Computed properties of CSnPb2 (Pmn21)

CSnPb2 was modelled from GeSi3 (Pmmn; itself made from Si by substitution) by replacing Si by Pb, then replacing Ge by C, then replacing 33.3% of the Pb by Sn in an ordered pattern.

Structure relaxed by r2SCAN in the program VASP. Relaxed separately: PBEsol (Quantum ESPRESSO) and the machine-learned potential PET-OMat-S.

Computing times, on virtual CPUs of a shared Intel Xeon server
Method | k-points | One run
r2SCAN (VASP) | 11×5×5 | not given
r2SCAN (GPAW) | 11×5×5 | 3.6 min on 8 CPUs
PBEsol (Quantum ESPRESSO) | 11×5×5 | not given
OFR2 (VASP) | 11×5×5 | not given
PET-OMat-S | n/a | under 1 s on 1 CPU
One run is the wall time to compute the 8-atom cell from scratch, at fixed geometry with those k-points, plus any analysis of its bands, orbitals and charges, which differs between methods.

A machine-learned potential finds that this structure, once disturbed, distorts and gains at least 28 meV per atom. The formation energy's elemental references include diamond-cubic C. The density of states is a broadened average over interpolated bands, and can be 20% or more from the value at the Fermi level itself.

The crystal is orthorhombic (Pmn21). Its primitive cell in extended XYZ format, in Å:
8
Lattice="3.6786 0 0 0 8.4364 0 0 0 7.2126" pbc="T T T"
Sn 0 6.445 1.372
Sn 1.839 2.226 5.841
Pb 0 4.212 3.527
Pb 0 2.017 1.185
Pb 1.839 8.43 3.685
Pb 1.839 6.236 6.028
C 0 8.417 2.23
C 1.839 4.199 4.983

Method | Formation energy (eV/atom) | Volume per atom (Å³) | Density of states within 0.4 eV of E_F (states/eV per atom)
r2SCAN | 0.769 | 27.98 | 0.40
PBEsol | 0.827 | 27.29 | 0.42
PET-OMat-S | 0.789 | 28.70 | n/a

It has no band gap in r2SCAN. r2SCAN-L in the program VASP has no result, as it failed a test of convergence.

At 0 K, PET-OMat-S finds almost no stiffness against one strain. In r2SCAN it is unstable against its elements.